Relaxed structures: TaNbAsP

A uniaxial stress strained TaNbAsP along [100]. Positive strain is tensile. Indices refer to the conventional cell of the ordered crystal (Imm2). The atoms and the rest of the lattice relaxed, so that the only stress is the imposed one.

TaNbAsP (Imm2), -1% uniaxial strain along [100], relaxed in PBE (Quantum ESPRESSO):
{"group": "Imm2", "cell": {"a": 3.341, "b": 3.448, "c": 11.612}, "sites": [["As", "2a", 0, 0, 0.0832], ["Nb", "2a", 0, 0, 0.4955], ["P", "2b", 0, 0.5, 0.8321], ["Ta", "2b", 0, 0.5, 0.2544]]}

TaNbAsP (Imm2), +1% uniaxial strain along [100], relaxed in PBE (Quantum ESPRESSO):
{"group": "Imm2", "cell": {"a": 3.409, "b": 3.421, "c": 11.558}, "sites": [["As", "2a", 0, 0, 0.0826], ["Nb", "2a", 0, 0, 0.4952], ["P", "2b", 0, 0.5, 0.8323], ["Ta", "2b", 0, 0.5, 0.2552]]}

TaNbAsP (Imm2), +2% uniaxial strain along [100], relaxed in PBE (Quantum ESPRESSO):
{"group": "Imm2", "cell": {"a": 3.408, "b": 3.443, "c": 11.533}, "sites": [["As", "2a", 0, 0, 0.9177], ["Nb", "2a", 0, 0, 0.5049], ["P", "2b", 0, 0.5, 0.6676], ["Ta", "2b", 0, 0.5, 0.2444]]}

TaNbAsP (Imm2), +2% uniaxial strain along [100], other dimensions held, relaxed in PBE (Quantum ESPRESSO):
{"group": "Imm2", "cell": {"a": 3.435, "b": 3.443, "c": 11.584}, "sites": [["As", "2a", 0, 0, 0.9176], ["Nb", "2a", 0, 0, 0.5049], ["P", "2b", 0, 0.5, 0.6677], ["Ta", "2b", 0, 0.5, 0.2446]]}
